Crystal record: Nb3RuN4 (Amm2)

Nb3RuN4 was built from Nb3MoN4 (Amm2; itself made from NbN by substitution) by replacing Mo by Ru.

We optimised the atoms and lattice with plane-wave r2SCAN in our DFT code, keeping the symmetry. We then ran the hybrid HSE06 (our DFT code) on the result. For comparison we relaxed it with PBEsol (our DFT code) and the machine-learned potential PET-MAD-S 1.6.

Computing times, on virtual CPUs of a shared AMD EPYC server
Method | k-points | One run
r2SCAN (our DFT code) | 12×7×7 | 71 s on 1 CPU
PBEsol (our DFT code) | 12×7×7 | 52 s on 1 CPU
r2SCAN-L (VASP) | 12×7×7 | not given
LAK (VASP) | 12×7×7 | not given
HSE06 (our DFT code) | 10×6×6 | 81 s on 4 CPUs
PET-MAD-S 1.6 | n/a | under 1 s on 1 CPU
One run is the wall time to compute the 8-atom cell from scratch, at fixed geometry with those k-points, plus any analysis of its bands, orbitals and charges, which differs between methods.

A machine-learned potential finds that this structure, once disturbed, distorts and gains at least 6 meV per atom. HSE06 tends to make a metal's bands too wide and its moments too large, so a GGA is often nearer to measurement. The density of states is a broadened average over interpolated bands, and can be 20% or more from the value at the Fermi level itself.

The crystal is orthorhombic (Amm2). Its primitive cell in POSCAR format:
Nb3RuN4
1.0
2.9255 0 0
0 2.8472 5.1987
0 -2.8472 5.1987
N Nb Ru
4 3 1
Direct
0 0.354 0.8375
0.5 0.1013 0.5644
0 0.8375 0.354
0.5 0.5644 0.1013
0.5 0.6736 0.6736
0 0.4212 0.4212
0.5 0.1638 0.1638
0 0.8842 0.8842

Property | r2SCAN | HSE06 | PBEsol | PET-MAD-S 1.6
Formation energy (eV/atom) | −0.835 | n/a | −0.844 | −0.889
Volume per atom (Å³) | 10.83 | n/a | 10.56 | 10.82
Density of states at E_F (states/eV per atom) | 0.44 | 0.32 | 0.46 | n/a
Highest phonon at Γ (cm⁻¹) | n/a | n/a | 597 | 678

It has no band gap in r2SCAN, and the states at the Fermi level are mainly Ru d and Nb d. It has none in HSE06 either.

At 0 K, PBEsol finds it unstable against strain.